Relaxed structures: Co2Al5

Films of Co2Al5 with (100) faces were cut to different thicknesses. Each has the bulk's composition, and bare surfaces. Indices refer to the conventional cell of the ordered crystal (C2/m). On the cubic axes of the simpler crystal in which Al and Co aren't told apart, (100) is of the type {310}. The in-plane lattice was held at the bulk's, and all atoms relaxed.

Co2Al5 (C2/m), relaxed in PBE (GPAW):
{"group": "C2/m", "cell": {"a": 8.469, "b": 3.627, "c": 6.151, "beta": 97.19}, "sites": [["Al", "2c", 0, 0, 0.5], ["Al", "4i", 0.1343, 0, 0.9313], ["Al", "4i", 0.2164, 0.5, 0.6488], ["Co", "4i", 0.0794, 0.5, 0.2237]]}

The (100) surface of Co2Al5 (C2/m), 4.2 Å film, relaxed in PBE (GPAW):
7
Lattice="3.6272 0 0 0 6.1509 0 0 0 16.6465" pbc="T T F"
Al 0 2.102 6.445
Al 1.814 6.141 7.139
Co 0 4.292 7.901
Al 1.814 2.546 8.323
Co 0 0.799 8.746
Al 1.814 5.101 9.508
Al 0 2.99 10.201

The (100) surface of Co2Al5 (C2/m), 8.4 Å film, relaxed in PBE (GPAW):
14
Lattice="3.6272 0 0 0 6.1509 0 0 0 20.8499" pbc="T T F"
Al 0 2.115 6.307
Al 1.814 6.112 7.039
Co 0 4.277 7.839
Al 1.814 2.539 8.185
Co 0 0.749 9.117
Al 1.814 5.067 9.411
Al 0 3.212 10.122
Al 1.814 1.349 10.728
Al 0 5.646 11.439
Co 1.814 3.813 11.733
Al 0 2.023 12.664
Co 1.814 0.285 13.011
Al 0 4.601 13.811
Al 1.814 2.447 14.543

The (100) surface of Co2Al5 (C2/m), 12.6 Å film, relaxed in PBE (GPAW):
21
Lattice="3.6272 0 0 0 6.1509 0 0 0 25.0533" pbc="T T F"
Al 0 2.09 6.313
Al 1.814 6.118 7.025
Co 0 4.296 7.844
Al 1.814 2.543 8.167
Co 0 0.749 9.118
Al 1.814 5.069 9.392
Al 0 3.222 10.105
Al 1.814 1.334 10.692
Al 0 5.642 11.389
Co 1.814 3.786 11.862
Al 0 2.016 12.527
Co 1.814 0.246 13.191
Al 0 4.541 13.664
Al 1.814 2.698 14.361
Al 0 0.81 14.949
Al 1.814 5.114 15.661
Co 0 3.283 15.935
Al 1.814 1.489 16.887
Co 0 5.887 17.209
Al 1.814 4.065 18.028
Al 0 1.942 18.741
